Trigonal TlZnSbBr6 from first principles

TlZnSbBr6 was derived from TlCdSbBr6 (P312) by replacing Cd by Zn.

VASP relaxed the cell in PBEsol, with PBE PAW potentials (Zn, Br, Sb, Tl_d), a 450 eV cutoff, Gaussian smearing of 0.02 eV. A copy was also relaxed with the hybrid HSE06 (VASP) and the machine-learned potential PET-OMAD-S.

Computing times, on virtual CPUs of a shared Intel Xeon server
Method | k-points | One run
PBEsol (VASP) | 4×4×4 | 89 s on 1 CPU
DD-r2SCANH (VASP) | 2×2×2 | 2.5 min on 2 CPUs
HSE06 (VASP) | 3×3×3 | 3.7 min on 16 CPUs
PET-OMAD-S | n/a | 1 s on 1 CPU
One run is the wall time to compute the 9-atom cell from scratch, at fixed geometry with those k-points, plus any analysis of its bands, orbitals and charges, which differs between methods. One run of DD-r2SCANH (VASP) leaves out the run for its permittivity. Semilocal runs correct the energies, forces and stresses of HSE06 (VASP) for a coarse k-mesh, and a single run's time leaves them out.

Spin-orbit coupling is left out of the properties listed below, though the crystal holds Sb and Tl. The formation energy's elemental references include the Br2 molecule. The HSE06 k-mesh is coarse, which can put its gap about 0.05 eV off.

The crystal is trigonal (P312). Its primitive cell in extended XYZ format, in Å:
9
Lattice="6.9715 0 0 -3.4857 6.0375 0 0 0 7.1129" pbc="T T T"
Br -1.169 2.283 2.002
Br 2.093 3.884 2.002
Br -0.924 5.908 2.002
Br 0.924 5.908 5.11
Br 1.169 2.283 5.11
Br -2.093 3.884 5.11
Zn 0 4.025 3.556
Sb 3.486 2.012 3.556
Tl 0 0 0

Property | Method and value
Band gap (eV) | PBEsol gives 2.46, HSE06 gives 3.36
Formation energy (eV/atom) | PBEsol gives −0.849, HSE06 gives −0.866, PET-OMAD-S gives −0.831
Volume per atom (Å³) | PBEsol gives 33.26, HSE06 gives 35.55, PET-OMAD-S gives 33.30
Bulk modulus (GPa) | PBEsol gives 18, PET-OMAD-S gives 17
Harmonic-mean electron mass (m_e) | PBEsol gives 1.137, HSE06 gives 1.214
Harmonic-mean hole mass (m_e) | PBEsol gives 2.48, HSE06 gives 2.15

In PBEsol the gap is indirect; the valence edge is mainly Br p; the conduction edge is mainly Sb p and Br p.

At 0 K, PBEsol finds a vibration that is very soft or unstable, though local-orbital PBEsol in the program SIESTA finds no imaginary vibration at the zone centre.